Relaxed structures: Rb2PdBr4Cl2

Films of Rb2PdBr4Cl2 with (101) faces were cut to different thicknesses. Each has the bulk's composition, and bare surfaces. Indices refer to the conventional cell of the ordered crystal (I4/mmm). On the cubic axes of the simpler crystal in which Cl and Br aren't told apart, (101) is of the type {111}. The in-plane lattice was held at the bulk's, and all atoms relaxed.

Rb2PdBr4Cl2 (I4/mmm), relaxed in r2SCAN+rVV10 (our DFT code):
{"group": "I4/mmm", "cell": {"a": 7.171, "c": 10.174}, "sites": [["Br", "8h", 0.2447, 0.2447, 0], ["Cl", "4e", 0, 0, 0.2295], ["Pd", "2a", 0, 0, 0], ["Rb", "4d", 0, 0.5, 0.25]]}

The (101) surface of Rb2PdBr4Cl2 (I4/mmm), 5.9 Å film, relaxed in HSE06 (our DFT code):
9
Lattice="7.3913 0 0 -3.6957 6.4327 0 0 0 15.9392" pbc="T T F"
Br -1.738 3.265 6.483
Br 1.738 3.265 6.483
Cl 0 6.167 6.723
Rb 3.696 6.392 6.748
Pd 0 4.208 7.97
Rb 3.696 2.024 9.191
Cl 0 2.25 9.216
Br -1.738 5.151 9.456
Br 1.738 5.151 9.456

The (101) surface of Rb2PdBr4Cl2 (I4/mmm), 5.9 Å film, relaxed in PBEsol (GPAW):
9
Lattice="7.1591 0 0 -3.5796 6.2577 0 0 0 15.9392" pbc="T T F"
Br -1.739 3.146 6.483
Br 1.739 3.146 6.483
Cl 0 6.052 6.718
Rb 3.58 6.222 6.733
Pd 0 4.094 7.97
Rb 3.58 1.966 9.206
Cl 0 2.136 9.222
Br -1.739 5.042 9.456
Br 1.739 5.042 9.456

The (101) surface of Rb2PdBr4Cl2 (I4/mmm), 5.9 Å film, relaxed in r2SCAN (our DFT code):
9
Lattice="7.2839 0 0 -3.6419 6.3332 0 0 0 15.9392" pbc="T T F"
Br -1.752 3.188 6.476
Br 1.752 3.188 6.476
Cl 0 6.114 6.71
Rb 3.642 6.295 6.716
Pd 0 4.143 7.97
Rb 3.642 1.991 9.223
Cl 0 2.172 9.229
Br -1.752 5.098 9.463
Br 1.752 5.098 9.463

The (101) surface of Rb2PdBr4Cl2 (I4/mmm), 5.9 Å film, relaxed in r2SCAN+rVV10 (our DFT code):
9
Lattice="7.1703 0 0 -3.5851 6.2236 0 0 0 15.9392" pbc="T T F"
Br -1.745 3.116 6.479
Br 1.745 3.116 6.479
Cl 0 6.035 6.705
Rb 3.585 6.186 6.697
Pd 0 4.072 7.97
Rb 3.585 1.957 9.242
Cl 0 2.108 9.234
Br -1.745 5.027 9.46
Br 1.745 5.027 9.46

The (101) surface of Rb2PdBr4Cl2 (I4/mmm), 11.8 Å film, relaxed in HSE06 (our DFT code):
18
Lattice="7.3913 0 0 -3.6957 6.4327 0 0 0 21.8176" pbc="T T F"
Br -1.745 3.257 6.405
Br 1.745 3.257 6.405
Cl 0 6.168 6.637
Rb 3.696 6.406 6.648
Pd 0 4.206 7.868
Cl 0 2.262 9.143
Rb 3.696 2.031 9.344
Br -1.741 5.149 9.354
Br 1.741 5.149 9.354
Br 1.955 1.043 12.463
Br 5.437 1.043 12.463
Rb 0 4.161 12.474
Cl 3.696 3.931 12.674
Pd 3.696 1.986 13.949
Cl 3.696 0.024 15.181
Rb 3.696 6.219 15.17
Br 1.951 2.936 15.413
Br 5.441 2.936 15.413

The (101) surface of Rb2PdBr4Cl2 (I4/mmm), 11.8 Å film, relaxed in PBEsol (GPAW):
18
Lattice="7.1591 0 0 -3.5796 6.2577 0 0 0 21.8176" pbc="T T F"
Br -1.749 3.135 6.484
Br 1.749 3.135 6.484
Cl 0 6.056 6.704
Rb 3.58 6.237 6.712
Pd 0 4.095 7.944
Cl 0 2.156 9.235
Rb 3.58 1.979 9.384
Br -1.739 5.047 9.432
Br 1.739 5.047 9.432
Br 1.841 0.977 12.385
Br 5.318 0.977 12.385
Rb 0 4.045 12.434
Cl 3.58 3.867 12.583
Pd 3.58 1.929 13.873
Rb 3.58 6.045 15.105
Cl 0 6.226 15.113
Br 1.83 2.888 15.334
Br 5.329 2.888 15.334

The (101) surface of Rb2PdBr4Cl2 (I4/mmm), 11.8 Å film, relaxed in r2SCAN (our DFT code):
18
Lattice="7.2839 0 0 -3.6419 6.3332 0 0 0 21.8176" pbc="T T F"
Br -1.76 3.165 6.445
Br 1.76 3.165 6.445
Cl 0 6.104 6.661
Rb 3.642 6.3 6.665
Pd 0 4.133 7.911
Cl 0 2.184 9.212
Rb 3.642 1.997 9.376
Br -1.751 5.092 9.403
Br 1.751 5.092 9.403
Br 1.891 1.004 12.415
Br 5.393 1.004 12.415
Rb 0 4.099 12.442
Cl 3.642 3.913 12.605
Pd 3.642 1.964 13.907
Rb 3.642 6.13 15.152
Cl 0 6.325 15.157
Br 1.882 2.931 15.373
Br 5.402 2.931 15.373

The (101) surface of Rb2PdBr4Cl2 (I4/mmm), 11.8 Å film, relaxed in r2SCAN+rVV10 (our DFT code):
18
Lattice="7.1703 0 0 -3.5851 6.2236 0 0 0 21.8176" pbc="T T F"
Br -1.754 3.076 6.49
Br 1.754 3.076 6.49
Cl 0 6.011 6.697
Rb 3.585 6.172 6.695
Pd 0 4.047 7.952
Cl 0 2.109 9.263
Rb 3.585 1.956 9.406
Br -1.745 5.01 9.439
Br 1.745 5.01 9.439
Br 1.84 0.981 12.378
Br 5.33 0.981 12.378
Rb 0 4.035 12.412
Cl 3.585 3.882 12.554
Pd 3.585 1.944 13.866
Rb 3.585 6.042 15.122
Cl 0 6.204 15.121
Br 1.831 2.914 15.327
Br 5.339 2.914 15.327

The (101) surface of Rb2PdBr4Cl2 (I4/mmm), 17.6 Å film, relaxed in HSE06 (our DFT code):
27
Lattice="7.3913 0 0 -3.6957 6.4327 0 0 0 27.696" pbc="T T F"
Br -1.745 3.23 6.318
Br 1.745 3.23 6.318
Cl 0 6.143 6.543
Rb 3.696 6.385 6.557
Pd 0 4.184 7.779
Cl 0 2.242 9.058
Rb 3.696 2.012 9.263
Br -1.741 5.13 9.262
Br 1.741 5.13 9.262
Br 1.951 1.019 12.392
Br 5.441 1.019 12.392
Rb 0 4.156 12.371
Cl 3.696 3.918 12.567
Pd 3.696 1.984 13.848
Cl 3.696 0.05 15.129
Br 1.951 2.949 15.304
Br 5.441 2.949 15.304
Rb 3.696 6.245 15.325
Rb 3.696 1.956 18.433
Br -1.955 5.27 18.434
Br 1.955 5.27 18.434
Cl 0 1.726 18.638
Pd 3.696 6.217 19.917
Rb 0 4.015 21.139
Cl 3.696 4.258 21.153
Br 1.745 0.737 21.378
Br 5.646 0.737 21.378

The (101) surface of Rb2PdBr4Cl2 (I4/mmm), 17.6 Å film, relaxed in PBEsol (GPAW):
27
Lattice="7.1591 0 0 -3.5796 6.2577 0 0 0 27.696" pbc="T T F"
Br -1.75 3.134 6.479
Br 1.75 3.134 6.479
Cl 0 6.056 6.695
Rb 3.58 6.241 6.703
Pd 0 4.097 7.937
Cl 0 2.161 9.232
Rb 3.58 1.98 9.393
Br -1.739 5.052 9.422
Br 1.739 5.052 9.422
Br 1.833 0.952 12.394
Br 5.326 0.952 12.394
Rb 0 4.042 12.4
Cl 3.58 3.856 12.548
Pd 3.58 1.93 13.848
Cl 3.58 0.004 15.148
Br 1.833 2.908 15.302
Br 5.326 2.908 15.302
Rb 3.58 6.075 15.296
Rb 3.58 1.88 18.303
Br -1.84 5.066 18.274
Br 1.84 5.066 18.274
Cl 0 1.699 18.464
Pd 3.58 6.021 19.759
Rb 0 3.877 20.993
Cl 3.58 4.062 21.001
Br 1.75 0.725 21.217
Br 5.409 0.725 21.217

The (101) surface of Rb2PdBr4Cl2 (I4/mmm), 17.6 Å film, relaxed in r2SCAN (our DFT code):
27
Lattice="7.2839 0 0 -3.6419 6.3332 0 0 0 27.696" pbc="T T F"
Br -1.761 3.164 6.405
Br 1.761 3.164 6.405
Cl 0 6.104 6.615
Rb 3.642 6.303 6.623
Pd 0 4.135 7.868
Cl 0 2.189 9.175
Rb 3.642 1.997 9.347
Br -1.752 5.097 9.357
Br 1.752 5.097 9.357
Br 1.884 0.964 12.393
Br 5.4 0.964 12.393
Rb 0 4.084 12.38
Cl 3.642 3.886 12.532
Pd 3.642 1.953 13.848
Cl 3.642 0.021 15.164
Br 1.884 2.942 15.303
Br 5.4 2.942 15.303
Rb 3.642 6.155 15.316
Rb 3.642 1.91 18.349
Br -1.89 5.142 18.339
Br 1.89 5.142 18.339
Cl 0 1.718 18.521
Pd 3.642 6.105 19.828
Rb 0 3.937 21.073
Cl 3.642 4.136 21.081
Br 1.761 0.742 21.291
Br 5.523 0.742 21.291

The (101) surface of Rb2PdBr4Cl2 (I4/mmm), 17.6 Å film, relaxed in r2SCAN+rVV10 (our DFT code):
27
Lattice="7.1703 0 0 -3.5851 6.2236 0 0 0 27.696" pbc="T T F"
Br -1.755 3.085 6.498
Br 1.755 3.085 6.498
Cl 0 6.019 6.699
Rb 3.585 6.185 6.697
Pd 0 4.057 7.956
Cl 0 2.122 9.274
Rb 3.585 1.96 9.425
Br -1.746 5.022 9.44
Br 1.746 5.022 9.44
Br 1.832 0.93 12.398
Br 5.339 0.93 12.398
Rb 0 4.008 12.397
Cl 3.585 3.846 12.528
Pd 3.585 1.919 13.848
Cl 0 6.217 15.168
Br 1.832 2.909 15.298
Br 5.339 2.909 15.298
Rb 3.585 6.055 15.299
Rb 3.585 1.878 18.271
Br -1.839 5.041 18.256
Br 1.839 5.041 18.256
Cl 0 1.717 18.422
Pd 3.585 6.005 19.74
Rb 0 3.877 20.999
Cl 3.585 4.043 20.997
Br 1.755 0.754 21.198
Br 5.415 0.754 21.198
